Relaxed structures: CdSe

The amount of Zn in CdSe was varied, by putting it in place of one Cd atom in cells of 48, 32 and 16 atoms. In each cell the atoms and the lattice relaxed.

Zn substituting for Cd in CdSe (P63mc), 4.17% Zn, relaxed in HSE06:
{"group": "R3", "cell": {"a": 15.012, "c": 21.204}, "sites": [["Cd", "3a", 0, 0, 0.1657], ["Cd", "3a", 0, 0, 0.8335], ["Cd", "9b", 0.0001, 0.8329, 0.0001], ["Cd", "9b", 0.0001, 0.8351, 0.6653], ["Cd", "9b", 0.0001, 0.3331, 0.9999], ["Cd", "9b", 0.0002, 0.501, 0.5001], ["Cd", "9b", 0.003, 0.5015, 0.166], ["Cd", "9b", 0.165, 0.1648, 0.3356], ["Cd", "9b", 0.1682, 0.3366, 0.1675], ["Se", "3a", 0, 0, 0.2912], ["Se", "3a", 0, 0, 0.6187], ["Se", "3a", 0, 0, 0.9589], ["Se", "9b", 0.0001, 0.5, 0.2916], ["Se", "9b", 0.0007, 0.3337, 0.7921], ["Se", "9b", 0.0009, 0.5009, 0.9597], ["Se", "9b", 0.0018, 0.8329, 0.1256], ["Se", "9b", 0.1572, 0.1569, 0.4615], ["Se", "9b", 0.1666, 0.8322, 0.9591], ["Se", "9b", 0.167, 0.6682, 0.4578], ["Zn", "3a", 0, 0, 0.5006]]}

Zn substituting for Cd in CdSe (P63mc), 4.17% Zn, relaxed in PBEsol:
{"group": "R3", "cell": {"a": 14.851, "c": 21.003}, "sites": [["Cd", "3a", 0, 0, 0.167], ["Cd", "3a", 0, 0, 0.4989], ["Cd", "9b", 0.0001, 0.8328, 0.3335], ["Cd", "9b", 0.0001, 0.3331, 0.3332], ["Cd", "9b", 0.0002, 0.8353, 0.9987], ["Cd", "9b", 0.0003, 0.5011, 0.8334], ["Cd", "9b", 0.0032, 0.5017, 0.4992], ["Cd", "9b", 0.1649, 0.1646, 0.6692], ["Cd", "9b", 0.1683, 0.3368, 0.501], ["Se", "3a", 0, 0, 0.2923], ["Se", "3a", 0, 0, 0.6243], ["Se", "3a", 0, 0, 0.9517], ["Se", "9b", 0.0001, 0.5001, 0.6248], ["Se", "9b", 0.0008, 0.3338, 0.1254], ["Se", "9b", 0.001, 0.5011, 0.2931], ["Se", "9b", 0.002, 0.8329, 0.4588], ["Se", "9b", 0.1567, 0.1563, 0.7949], ["Se", "9b", 0.1666, 0.832, 0.2923], ["Se", "9b", 0.1671, 0.6682, 0.7911], ["Zn", "3a", 0, 0, 0.834]]}

Zn substituting for Cd in CdSe (P63mc), 4.17% Zn, relaxed in r2SCAN:
{"group": "R3", "cell": {"a": 14.982, "c": 21.172}, "sites": [["Cd", "3a", 0, 0, 0.1669], ["Cd", "3a", 0, 0, 0.4988], ["Cd", "9b", 0.0001, 0.8328, 0.3335], ["Cd", "9b", 0.0001, 0.3331, 0.3332], ["Cd", "9b", 0.0002, 0.8353, 0.9986], ["Cd", "9b", 0.0003, 0.5011, 0.8334], ["Cd", "9b", 0.0033, 0.5017, 0.4992], ["Cd", "9b", 0.1648, 0.1646, 0.6692], ["Cd", "9b", 0.1684, 0.3369, 0.501], ["Se", "3a", 0, 0, 0.2923], ["Se", "3a", 0, 0, 0.6242], ["Se", "3a", 0, 0, 0.9515], ["Se", "9b", 0.0001, 0.5, 0.6248], ["Se", "9b", 0.0008, 0.3338, 0.1254], ["Se", "9b", 0.001, 0.5011, 0.2932], ["Se", "9b", 0.0021, 0.8329, 0.4589], ["Se", "9b", 0.1563, 0.1559, 0.795], ["Se", "9b", 0.1666, 0.832, 0.2924], ["Se", "9b", 0.1671, 0.6683, 0.7911], ["Zn", "3a", 0, 0, 0.8341]]}

Zn substituting for Cd in CdSe (P63mc), 6.25% Zn, relaxed in HSE06:
32
Lattice="-6.49 -3.747 7.0582 -6.4904 -3.7472 -7.0586 4.3261 -7.4934 -7.0584" pbc="T T T"
Cd -4.33 -9.993 -10.584
Se -6.478 -13.723 -7.957
Se -2.144 -6.242 -7.957
Se -4.354 -9.979 -7.924
Cd -2.157 -8.754 -7.057
Cd -6.538 -8.728 -7.056
Cd -4.316 -4.99 -7.073
Se -8.641 -12.499 -4.393
Se -4.345 -12.496 -4.397
Se -6.491 -8.723 -4.393
Se -2.166 -8.727 -4.393
Se -8.636 -5.007 -4.393
Se -4.324 -4.994 -4.42
Se -0.015 -5.007 -4.397
Cd -8.673 -9.98 -3.565
Cd -4.329 -9.993 -3.526
Cd -6.466 -6.231 -3.478
Cd -2.184 -6.232 -3.475
Cd -4.326 -2.522 -3.475
Se -4.329 -10.021 -0.865
Se 0.012 -2.491 -0.912
Se -6.37 -6.175 -0.812
Se -2.289 -6.184 -0.809
Se -4.337 -2.638 -0.809
Cd -6.473 -8.717 -0.001
Cd -2.17 -8.731 0.001
Cd -8.622 -4.994 -0.001
Zn -4.329 -4.997 0.011
Cd -2.174 -1.297 0.003
Se -4.327 -4.996 2.51
Cd -6.472 -6.235 3.483
Cd -4.326 -2.52 3.494

Zn substituting for Cd in CdSe (P63mc), 6.25% Zn, relaxed in PBEsol:
32
Lattice="-6.4204 -3.7068 6.9911 -6.421 -3.7072 -6.9919 4.2794 -7.4129 -6.9915" pbc="T T T"
Cd -4.284 -9.885 -10.484
Se -6.408 -13.574 -7.886
Se -2.119 -6.174 -7.885
Se -4.31 -9.87 -7.85
Cd -2.135 -8.658 -6.99
Cd -6.471 -8.634 -6.988
Cd -4.269 -4.936 -7.008
Se -8.547 -12.366 -4.353
Se -4.301 -12.363 -4.357
Se -6.421 -8.628 -4.353
Se -2.143 -8.631 -4.352
Se -8.542 -4.954 -4.353
Se -0.017 -4.955 -4.357
Se -4.278 -4.941 -4.381
Cd -8.582 -9.872 -3.533
Cd -4.282 -9.886 -3.492
Cd -6.396 -6.163 -3.439
Cd -2.162 -6.164 -3.434
Cd -4.28 -2.497 -3.434
Se -4.283 -9.916 -0.858
Se 0.013 -2.464 -0.908
Se -6.295 -6.105 -0.801
Se -2.272 -6.116 -0.796
Se -4.292 -2.616 -0.796
Cd -6.404 -8.621 -0.002
Cd -2.146 -8.639 0.001
Cd -8.528 -4.942 -0.002
Zn -4.282 -4.943 0.012
Cd -2.152 -1.286 0.004
Se -4.281 -4.942 2.477
Cd -6.402 -6.167 3.447
Cd -4.28 -2.495 3.459

Zn substituting for Cd in CdSe (P63mc), 6.25% Zn, relaxed in r2SCAN:
32
Lattice="-6.4763 -3.7391 7.0473 -6.4768 -3.7394 -7.0479 4.3167 -7.4772 -7.0476" pbc="T T T"
Cd -4.321 -9.971 -10.568
Se -6.463 -13.692 -7.949
Se -4.348 -9.956 -7.911
Se -2.137 -6.228 -7.949
Cd -4.306 -4.979 -7.064
Cd -6.529 -8.709 -7.044
Cd -2.153 -8.734 -7.047
Se -8.621 -12.474 -4.387
Se -4.339 -12.47 -4.391
Se -6.477 -8.702 -4.387
Se -2.161 -8.705 -4.386
Se -8.616 -4.997 -4.387
Se -4.314 -4.983 -4.417
Se -0.017 -4.999 -4.391
Cd -8.657 -9.958 -3.563
Cd -4.32 -9.972 -3.52
Cd -6.45 -6.216 -3.467
Cd -2.182 -6.218 -3.461
Cd -4.317 -2.519 -3.461
Se -4.32 -10.003 -0.864
Se 0.013 -2.485 -0.916
Se -6.346 -6.156 -0.806
Se -2.296 -6.166 -0.801
Se -4.33 -2.644 -0.801
Cd -6.458 -8.695 -0.002
Cd -2.165 -8.713 0.001
Cd -8.601 -4.984 -0.002
Zn -4.32 -4.986 0.013
Cd -2.171 -1.299 0.003
Se -4.318 -4.986 2.494
Cd -6.458 -6.221 3.473
Cd -4.317 -2.518 3.485

Zn substituting for Cd in CdSe (P63mc), 12.5% Zn, relaxed in HSE06:
16
Lattice="-4.3051 -0.0032 7.0298 4.3051 -0.0032 7.0298 4.3051 7.4602 -0.0034" pbc="T T T"
Se 2.153 6.194 2.506
Se 0.023 2.494 2.658
Cd 4.301 4.995 3.53
Cd 2.153 1.222 3.589
Se -2.153 1.232 6.105
Se 2.153 1.127 6.249
Se -0.096 5.03 6.197
Se 4.401 5.03 6.197
Cd -0.016 2.489 7.029
Cd 4.321 2.489 7.029
Cd 2.153 6.214 7.017
Zn 6.458 6.204 7.032
Se -0.023 2.491 9.688
Se 2.153 6.218 9.663
Cd 2.153 1.215 10.475
Cd 4.309 4.991 10.56

Zn substituting for Cd in CdSe (P63mc), 12.5% Zn, relaxed in PBEsol:
16
Lattice="-4.2578 -0.0037 6.9631 4.2578 -0.0037 6.9631 4.2578 7.3792 -0.0039" pbc="T T T"
Se 2.129 6.122 2.473
Se 0.027 2.468 2.632
Cd 4.253 4.943 3.502
Cd 2.129 1.207 3.567
Se -2.129 1.217 6.035
Se -0.101 4.978 6.14
Se 4.358 4.978 6.14
Se 2.129 1.108 6.199
Cd 2.129 6.146 6.948
Cd -0.017 2.462 6.962
Cd 4.275 2.462 6.962
Zn 6.387 6.135 6.965
Se -0.027 2.465 9.595
Se 2.129 6.151 9.568
Cd 2.129 1.199 10.365
Cd 4.263 4.939 10.465

Zn substituting for Cd in CdSe (P63mc), 12.5% Zn, relaxed in r2SCAN:
16
Lattice="-4.2939 -0.0044 7.0181 4.2939 -0.0044 7.0181 4.2939 7.4421 -0.0047" pbc="T T T"
Se 2.147 6.175 2.488
Se 0.027 2.489 2.654
Cd 4.289 4.985 3.527
Cd 2.147 1.216 3.595
Se -2.147 1.226 6.085
Se 2.147 1.114 6.249
Se -0.104 5.021 6.189
Se 4.398 5.021 6.189
Cd -0.018 2.482 7.016
Cd 4.312 2.482 7.016
Cd 2.147 6.197 7.002
Zn 6.441 6.187 7.02
Se 2.147 6.202 9.642
Se -0.027 2.485 9.672
Cd 2.147 1.208 10.446
Cd 4.299 4.981 10.545
